Relaxed structures: MnAl3

In MnAl3, a fraction x of the Al atoms was replaced by Ga. Every composition used one cell of 8 atoms with 6 of these sites, and the atoms and the lattice relaxed.

MnAl3 (Fmmm), spin-polarized, relaxed in r2SCAN:
{"group": "Fmmm", "cell": {"a": 5.32, "b": 5.323, "c": 7.883}, "sites": [["Al", "4b", 0, 0, 0.5], ["Al", "8f", 0.25, 0.25, 0.25], ["Mn", "4a", 0, 0, 0]]}

MnAl3 (Fmmm), spin-polarized, relaxed in PBEsol:
{"group": "Fmmm", "cell": {"a": 5.299, "b": 5.3, "c": 7.841}, "sites": [["Al", "4b", 0, 0, 0.5], ["Al", "8f", 0.25, 0.25, 0.25], ["Mn", "4a", 0, 0, 0]]}

MnAl3 (Fmmm), spin-polarized, relaxed in HISS (doubtful):
{"group": "Fmmm", "cell": {"a": 5.577, "b": 5.58, "c": 8.248}, "sites": [["Al", "4b", 0, 0, 0.5], ["Al", "8f", 0.25, 0.25, 0.25], ["Mn", "4a", 0, 0, 0]]}

Mn2Al5Ga (Cmmm), spin-polarized, relaxed in PBEsol:
{"group": "Cmmm", "cell": {"a": 5.294, "b": 7.852, "c": 5.291}, "sites": [["Al", "2d", 0, 0, 0.5], ["Al", "8m", 0.25, 0.25, 0.2501], ["Ga", "2b", 0, 0.5, 0], ["Mn", "2a", 0, 0, 0], ["Mn", "2c", 0, 0.5, 0.5]]}

Mn2Al5Ga (Cmmm), spin-polarized, relaxed in HISS (doubtful):
{"group": "Cmmm", "cell": {"a": 5.571, "b": 8.297, "c": 5.563}, "sites": [["Al", "2d", 0, 0, 0.5], ["Al", "8m", 0.25, 0.25, 0.2523], ["Ga", "2b", 0, 0.5, 0], ["Mn", "2a", 0, 0, 0], ["Mn", "2c", 0, 0.5, 0.5]]}

Mn2Al3Ga3 (C222), spin-polarized, relaxed in HISS (doubtful):
{"group": "C222", "cell": {"a": 5.556, "b": 8.409, "c": 5.55}, "sites": [["Al", "2a", 0, 0, 0], ["Al", "2b", 0, 0.5, 0], ["Al", "2c", 0, 0.5, 0.5], ["Ga", "2d", 0, 0, 0.5], ["Ga", "4k", 0.25, 0.25, 0.2446], ["Mn", "4k", 0.25, 0.25, 0.7468]]}

Mn2Al3Ga3 (C222), spin-polarized, relaxed in HSE06 (doubtful):
{"group": "C222", "cell": {"a": 5.541, "b": 8.382, "c": 5.545}, "sites": [["Al", "2a", 0, 0, 0], ["Al", "2b", 0, 0.5, 0], ["Al", "2c", 0, 0.5, 0.5], ["Ga", "2d", 0, 0, 0.5], ["Ga", "4k", 0.25, 0.25, 0.2458], ["Mn", "4k", 0.25, 0.25, 0.7482]]}

Mn2AlGa5 (C222), spin-polarized, relaxed in PBEsol:
{"group": "C222", "cell": {"a": 5.265, "b": 8.004, "c": 5.248}, "sites": [["Al", "2a", 0, 0, 0], ["Ga", "2b", 0, 0.5, 0], ["Ga", "2c", 0, 0.5, 0.5], ["Ga", "2d", 0, 0, 0.5], ["Ga", "4k", 0.25, 0.25, 0.2483], ["Mn", "4k", 0.25, 0.25, 0.7515]]}

Mn2AlGa5 (C222), spin-polarized, relaxed in HISS (doubtful):
{"group": "C222", "cell": {"a": 5.552, "b": 8.61, "c": 5.552}, "sites": [["Al", "2a", 0, 0, 0], ["Ga", "2b", 0, 0.5, 0], ["Ga", "2c", 0, 0.5, 0.5], ["Ga", "2d", 0, 0, 0.5], ["Ga", "4k", 0.25, 0.25, 0.2401], ["Mn", "4k", 0.25, 0.25, 0.741]]}

MnGa3 (Fmmm), spin-polarized, relaxed in r2SCAN:
{"group": "Fmmm", "cell": {"a": 5.411, "b": 5.446, "c": 8.373}, "sites": [["Ga", "4b", 0, 0, 0.5], ["Ga", "8f", 0.25, 0.25, 0.25], ["Mn", "4a", 0, 0, 0]]}

MnGa3 (Fmmm), spin-polarized, relaxed in PBEsol:
{"group": "Fmmm", "cell": {"a": 5.242, "b": 5.268, "c": 8.051}, "sites": [["Ga", "4b", 0, 0, 0.5], ["Ga", "8f", 0.25, 0.25, 0.25], ["Mn", "4a", 0, 0, 0]]}

MnGa3 (Fmmm), spin-polarized, relaxed in HISS:
{"group": "Fmmm", "cell": {"a": 5.561, "b": 5.589, "c": 8.645}, "sites": [["Ga", "4b", 0, 0, 0.5], ["Ga", "8f", 0.25, 0.25, 0.25], ["Mn", "4a", 0, 0, 0]]}

MnGa3 (Fmmm), spin-polarized, relaxed in HSE06:
{"group": "Fmmm", "cell": {"a": 5.57, "b": 5.575, "c": 8.635}, "sites": [["Ga", "4b", 0, 0, 0.5], ["Ga", "8f", 0.25, 0.25, 0.25], ["Mn", "4a", 0, 0, 0]]}
